Relaxed structures: NaSn2As2

Biaxial strain was applied to NaSn2As2 in the (0001) plane. Positive strain is tensile. The atoms and the rest of the lattice relaxed, so that the only stress is the imposed one.

NaSn2As2 (R-3m), unstable to distortion according to a learned potential, relaxed in BLYP (SIESTA):
{"group": "R-3m", "cell": {"a": 4.199, "c": 28.844}, "sites": [["As", "6c", 0, 0, 0.4046], ["Na", "3a", 0, 0, 0], ["Sn", "6c", 0, 0, 0.2141]]}

NaSn2As2 (R-3m), -0.5% biaxial strain in the (0001) plane, relaxed in PBEsol (VASP):
{"group": "R-3m", "cell": {"a": 3.983, "c": 27.61}, "sites": [["As", "6c", 0, 0, 0.4071], ["Na", "3a", 0, 0, 0], ["Sn", "6c", 0, 0, 0.2098]]}

NaSn2As2 (R-3m), -0.5% biaxial strain in the (0001) plane, relaxed in BLYP (SIESTA):
{"group": "R-3m", "cell": {"a": 4.177, "c": 28.94}, "sites": [["As", "6c", 0, 0, 0.4047], ["Na", "3a", 0, 0, 0], ["Sn", "6c", 0, 0, 0.214]]}

NaSn2As2 (R-3m), +0.5% biaxial strain in the (0001) plane, relaxed in PBEsol (VASP):
{"group": "R-3m", "cell": {"a": 4.024, "c": 27.415}, "sites": [["As", "6c", 0, 0, 0.407], ["Na", "3a", 0, 0, 0], ["Sn", "6c", 0, 0, 0.2101]]}

NaSn2As2 (R-3m), +0.5% biaxial strain in the (0001) plane, relaxed in BLYP (SIESTA):
{"group": "R-3m", "cell": {"a": 4.219, "c": 28.754}, "sites": [["As", "6c", 0, 0, 0.4045], ["Na", "3a", 0, 0, 0], ["Sn", "6c", 0, 0, 0.2143]]}

NaSn2As2 (R-3m), +1% biaxial strain in the (0001) plane, relaxed in PBEsol (VASP):
{"group": "R-3m", "cell": {"a": 4.044, "c": 27.3}, "sites": [["As", "6c", 0, 0, 0.4069], ["Na", "3a", 0, 0, 0], ["Sn", "6c", 0, 0, 0.2102]]}

NaSn2As2 (R-3m), +1% biaxial strain in the (0001) plane, relaxed in BLYP (SIESTA):
{"group": "R-3m", "cell": {"a": 4.24, "c": 28.682}, "sites": [["As", "6c", 0, 0, 0.4044], ["Na", "3a", 0, 0, 0], ["Sn", "6c", 0, 0, 0.2145]]}

NaSn2As2 (R-3m), +1% biaxial strain in the (0001) plane, other dimensions held, relaxed in PBEsol (VASP):
{"group": "R-3m", "cell": {"a": 4.044, "c": 27.516}, "sites": [["As", "6c", 0, 0, 0.4073], ["Na", "3a", 0, 0, 0], ["Sn", "6c", 0, 0, 0.2101]]}

NaSn2As2 (R-3m), +1% biaxial strain in the (0001) plane, other dimensions held, relaxed in BLYP (SIESTA):
{"group": "R-3m", "cell": {"a": 4.24, "c": 28.848}, "sites": [["As", "6c", 0, 0, 0.4044], ["Na", "3a", 0, 0, 0], ["Sn", "6c", 0, 0, 0.2147]]}
